Relaxed structures: SnS

Films of SnS with (010) faces were cut to different thicknesses. Each has the bulk's composition, and bare surfaces. The in-plane lattice was held at the bulk's, and all atoms relaxed.

SnS (P212121), relaxed in HSE06:
{"group": "P2_12_12_1", "cell": {"a": 5.993, "b": 6.107, "c": 11.583}, "sites": [["S", "4a", 0.1575, 0.4088, 0.9527], ["S", "4a", 0.1676, 0.1556, 0.2449], ["Sn", "4a", 0.2238, 0.015, 0.0305], ["Sn", "4a", 0.2454, 0.4237, 0.7301]]}

SnS (P212121), relaxed in r2SCAN:
{"group": "P2_12_12_1", "cell": {"a": 6.013, "b": 6.121, "c": 11.58}, "sites": [["S", "4a", 0.1547, 0.4069, 0.9519], ["S", "4a", 0.1654, 0.1571, 0.2455], ["Sn", "4a", 0.2238, 0.0142, 0.0314], ["Sn", "4a", 0.2445, 0.4234, 0.729]]}

The (010) surface of SnS (P212121), 8.9 Å film, relaxed in HSE06:
24
Lattice="11.5824 0 0 0 5.9931 0 0 0 20.4555" pbc="T T F"
S 2.989 2.928 6.624
Sn 5.525 1.91 7.069
Sn 3.107 5.333 7.319
S 0.646 5.817 7.361
S 6.248 4.37 7.57
Sn 8.792 4.523 7.642
S 8.594 1.1 7.919
Sn 0.799 2.275 7.867
S 5.223 1.707 9.656
Sn 2.736 1.631 10.129
S 2.733 5.006 10.139
Sn 0.067 4.762 10.199
Sn 8.527 1.366 10.326
S 8.524 3.984 10.317
Sn 5.858 4.228 10.256
S 11.014 1.29 10.799
S 2.802 1.896 12.536
Sn 6.59 0.721 12.588
Sn 3.001 4.467 12.814
S 0.457 4.619 12.885
S 6.437 3.173 13.095
Sn 8.898 3.657 13.137
Sn 11.316 1.087 13.386
S 8.781 0.069 13.832

The (010) surface of SnS (P212121), 8.9 Å film, relaxed in PBEsol:
24
Lattice="11.1107 0 0 0 5.8479 0 0 0 20.4555" pbc="T T F"
S 2.857 2.794 6.537
Sn 5.479 1.77 7.123
Sn 3.001 5.195 7.24
S 0.494 5.656 7.327
S 5.979 4.309 7.641
Sn 0.665 2.274 7.785
Sn 8.527 4.436 7.769
S 8.286 1.222 7.96
S 5.092 1.568 9.686
Sn 2.57 1.559 10.039
S 2.61 4.74 9.997
Sn 11.075 4.615 10.125
Sn 5.52 4.157 10.33
Sn 8.126 1.365 10.416
S 8.165 4.031 10.459
S 10.648 1.356 10.77
S 2.73 1.702 12.496
Sn 6.22 0.649 12.671
Sn 2.972 4.336 12.687
S 0.424 4.463 12.814
S 6.049 3.116 13.129
Sn 8.556 3.576 13.215
Sn 11.035 1.154 13.333
S 8.412 0.13 13.919

The (010) surface of SnS (P212121), 8.9 Å film, relaxed in r2SCAN:
24
Lattice="11.5771 0 0 0 6.0132 0 0 0 20.4555" pbc="T T F"
S 2.971 2.951 6.622
Sn 5.505 1.944 7.04
Sn 3.108 5.357 7.323
S 0.636 5.84 7.378
S 6.243 4.398 7.554
Sn 8.789 4.533 7.617
S 8.617 1.089 7.906
Sn 0.78 2.285 7.881
S 5.221 1.729 9.632
Sn 2.73 1.654 10.14
Sn 0.08 4.776 10.205
S 2.754 5.042 10.153
Sn 8.519 1.353 10.316
S 8.543 3.978 10.303
Sn 5.869 4.243 10.25
S 11.01 1.277 10.823
S 2.829 1.917 12.549
Sn 6.568 0.721 12.575
Sn 3.001 4.487 12.838
S 0.455 4.622 12.901
S 6.424 3.18 13.077
Sn 8.896 3.663 13.132
Sn 11.293 1.062 13.415
S 8.76 0.056 13.833

The (010) surface of SnS (P212121), 14.8 Å film, relaxed in HSE06:
40
Lattice="11.5824 0 0 0 5.9931 0 0 0 26.3779" pbc="T T F"
S 2.98 3.472 6.502
Sn 3.103 5.852 7.185
S 0.601 0.441 7.292
Sn 5.929 2.343 7.297
Sn 0.838 2.915 7.717
S 6.231 4.955 7.743
Sn 8.774 5.268 7.978
S 8.496 1.891 8.15
S 5.323 2.153 9.811
Sn 2.804 2.101 9.938
Sn 0.048 5.413 9.92
S 2.676 5.504 10.011
Sn 5.764 4.906 10.337
S 8.387 5.124 10.629
Sn 8.519 1.825 10.699
S 11.119 1.918 10.683
S 2.785 2.34 12.43
S 0.436 5.204 12.835
Sn 2.946 4.936 12.885
Sn 6.028 1.235 13.207
Sn 0.237 1.762 13.17
S 6.227 3.786 13.543
Sn 8.737 4.054 13.493
S 8.576 0.657 13.948
S 5.328 1.079 15.695
Sn 2.728 1.171 15.679
S 2.595 3.866 15.749
Sn 11.555 4.084 16.041
Sn 8.595 0.896 16.44
S 8.467 3.486 16.367
Sn 5.839 3.577 16.458
S 11.114 0.843 16.567
S 2.705 1.105 18.228
Sn 2.982 3.722 18.399
S 0.44 4.034 18.635
Sn 6.629 0.081 18.66
Sn 0.138 0.653 19.081
S 6.392 2.555 19.086
Sn 8.894 3.138 19.193
S 8.771 5.518 19.876

The (010) surface of SnS (P212121), 14.8 Å film, relaxed in PBEsol:
40
Lattice="11.1107 0 0 0 5.8479 0 0 0 26.3779" pbc="T T F"
S 2.866 3.339 6.576
S 0.45 0.395 7.338
Sn 5.656 2.26 7.287
Sn 2.974 5.737 7.277
Sn 0.661 2.865 7.766
S 5.949 4.891 7.762
Sn 8.524 5.13 8.03
S 8.286 1.93 8.168
S 5.18 2.001 9.816
Sn 2.634 2.058 9.978
S 2.57 5.257 10.029
Sn 11.056 5.206 10.103
Sn 5.462 4.883 10.341
Sn 8.128 1.926 10.712
S 8.079 5.037 10.719
S 10.748 1.954 10.787
S 2.811 2.193 12.496
Sn 2.918 4.779 12.927
S 0.357 4.996 12.85
Sn 5.768 1.209 13.078
Sn 0.212 1.715 13.3
S 5.913 3.776 13.528
Sn 8.474 3.993 13.451
S 8.367 0.731 13.882
S 5.192 0.97 15.591
Sn 2.573 0.998 15.666
S 2.523 3.735 15.659
Sn 11.018 3.889 16.037
S 8.125 3.515 16.349
Sn 5.5 3.566 16.275
Sn 8.19 0.866 16.4
S 10.736 0.923 16.562
S 2.731 0.994 18.21
Sn 2.969 3.642 18.348
Sn 6.216 0.058 18.612
S 0.393 3.88 18.615
S 6.005 2.529 19.04
Sn 0.101 0.664 19.091
Sn 8.53 3.035 19.1
S 8.421 5.433 19.801

The (010) surface of SnS (P212121), 14.8 Å film, relaxed in r2SCAN:
40
Lattice="11.5771 0 0 0 6.0132 0 0 0 26.3779" pbc="T T F"
S 2.966 3.488 6.487
Sn 3.103 5.873 7.162
S 0.59 0.451 7.274
Sn 5.942 2.364 7.272
Sn 0.818 2.929 7.703
S 6.227 4.973 7.729
Sn 8.775 5.281 7.96
S 8.503 1.89 8.139
S 5.317 2.177 9.788
Sn 2.791 2.13 9.929
Sn 0.058 5.431 9.89
S 2.688 5.546 9.992
Sn 5.763 4.891 10.332
S 8.396 5.115 10.614
Sn 8.511 1.813 10.695
S 11.107 1.915 10.679
S 2.788 2.363 12.429
S 0.436 5.221 12.831
Sn 2.948 4.951 12.897
Sn 6.018 1.246 13.206
Sn 0.23 1.761 13.172
S 6.224 3.799 13.547
Sn 8.736 4.069 13.481
S 8.577 0.644 13.949
S 5.318 1.091 15.699
Sn 2.722 1.193 15.683
S 2.607 3.905 15.764
Sn 11.551 4.129 16.046
Sn 8.58 0.876 16.449
S 8.477 3.474 16.386
Sn 5.846 3.589 16.488
S 11.106 0.829 16.59
S 2.715 1.117 18.239
Sn 2.986 3.739 18.418
S 0.439 4.047 18.649
Sn 6.606 0.077 18.675
Sn 0.154 0.643 19.106
S 6.378 2.556 19.104
Sn 8.892 3.147 19.215
S 8.754 5.532 19.89
